Relaxed structures: Sc2V

Films of Sc2V with (11-20) faces were cut to different thicknesses. Each has the bulk's composition, and bare surfaces. The in-plane lattice was held at the bulk's, and all atoms relaxed.

The (11-20) surface of Sc2V (P-6m2), 4.7 Å film, spin-polarized, relaxed in PBEsol (Quantum ESPRESSO):
6
Lattice="8.1272 0 0 0 2.9948 0 0 0 15.3496" pbc="T T F"
Sc 1.206 1.497 6.253
Sc 4.205 0 6.567
V 6.78 1.497 7.011
V 2.716 1.497 8.338
Sc 0.141 0 8.782
Sc 5.27 1.497 9.096

The (11-20) surface of Sc2V (P-6m2), 7.0 Å film, spin-polarized, relaxed in PBEsol (Quantum ESPRESSO):
9
Lattice="8.1272 0 0 0 2.9948 0 0 0 17.6992" pbc="T T F"
Sc 1.318 1.497 6.452
V 6.758 1.497 6.591
Sc 4.047 0 6.65
Sc 0.077 0 8.85
V 2.738 1.497 8.85
Sc 5.447 1.497 8.85
Sc 4.047 0 11.049
V 6.758 1.497 11.108
Sc 1.318 1.497 11.247

The (11-20) surface of Sc2V (P-6m2), 9.4 Å film, spin-polarized, relaxed in PBEsol (Quantum ESPRESSO):
12
Lattice="8.1272 0 0 0 2.9948 0 0 0 20.0488" pbc="T T F"
Sc 1.313 1.497 6.359
V 6.736 1.497 6.619
Sc 4.065 0 6.694
Sc 0.05 0 8.745
V 2.713 1.497 8.722
Sc 5.442 1.497 8.98
Sc 1.378 1.497 11.069
Sc 4.114 0 11.304
V 6.776 1.497 11.327
Sc 0.002 0 13.355
V 2.672 1.497 13.43
Sc 5.376 1.497 13.69

The (11-20) surface of Sc2V (P-6m2), 11.7 Å film, spin-polarized, relaxed in PBEsol (Quantum ESPRESSO):
15
Lattice="8.1272 0 0 0 2.9948 0 0 0 22.3983" pbc="T T F"
Sc 1.32 1.497 6.425
V 6.754 1.497 6.621
Sc 4.069 0 6.681
Sc 0.056 0 8.835
V 2.717 1.497 8.755
Sc 5.43 1.497 8.956
Sc 4.004 0 11.199
Sc 1.337 1.497 11.199
V 6.793 1.497 11.199
Sc 5.43 1.497 13.442
Sc 0.056 0 13.563
V 2.717 1.497 13.643
Sc 4.069 0 15.718
V 6.754 1.497 15.777
Sc 1.32 1.497 15.974
